Relaxed structures: VHfS2Se2

A uniaxial stress strained a sheet of VHfS2Se2 along a shortest lattice vector. Positive strain is tensile. The atoms and the rest of the lattice relaxed, so that the only stress is the imposed one.

A sheet of VHfS2Se2, spin-polarized, relaxed in PBEsol (GPAW):
6
Lattice="0 -6.0022 0 3.4563 0 0 0 0 16.0028" pbc="T T F"
S 1.728 -4.905 6.433
S 0 -2.119 6.523
Hf 0 -6.001 7.825
V 1.728 -2.982 7.894
Se 0 -3.931 9.477
Se 1.728 -1.07 9.532

A sheet of VHfS2Se2, -1% uniaxial strain along a shortest lattice vector, spin-polarized, relaxed in PBEsol (GPAW):
6
Lattice="0 -6.0134 0 3.4219 0 0 0 0 16.0028" pbc="T T F"
S 1.711 -4.907 6.427
S 0 -2.117 6.516
Hf 0 -0.001 7.825
V 1.711 -2.989 7.895
Se 0 -3.943 9.482
Se 1.711 -1.077 9.539

A sheet of VHfS2Se2, +1% uniaxial strain along a shortest lattice vector, spin-polarized, relaxed in PBEsol (GPAW):
6
Lattice="0 -5.9907 0 3.491 0 0 0 0 16.0028" pbc="T T F"
S 1.745 -4.903 6.439
S 0 -2.12 6.529
Hf 0 -5.988 7.826
V 1.745 -2.975 7.893
Se 0 -3.918 9.472
Se 1.745 -1.063 9.525

A sheet of VHfS2Se2, +2% uniaxial strain along a shortest lattice vector, spin-polarized, relaxed in PBEsol (GPAW):
6
Lattice="0 -5.9789 0 3.5255 0 0 0 0 16.0028" pbc="T T F"
S 1.763 -4.9 6.445
S 0 -2.121 6.536
Hf 0 -5.975 7.826
V 1.763 -2.969 7.89
Se 0 -3.906 9.468
Se 1.763 -1.056 9.519

A sheet of VHfS2Se2, +2% uniaxial strain along a shortest lattice vector, other dimensions held, spin-polarized, relaxed in PBEsol (GPAW):
6
Lattice="0 -6.0022 0 3.5255 0 0 0 0 16.0028" pbc="T T F"
S 1.763 -4.917 6.448
S 0 -2.127 6.539
Hf 0 -5.999 7.826
V 1.763 -2.981 7.89
Se 0 -3.922 9.464
Se 1.763 -1.062 9.516
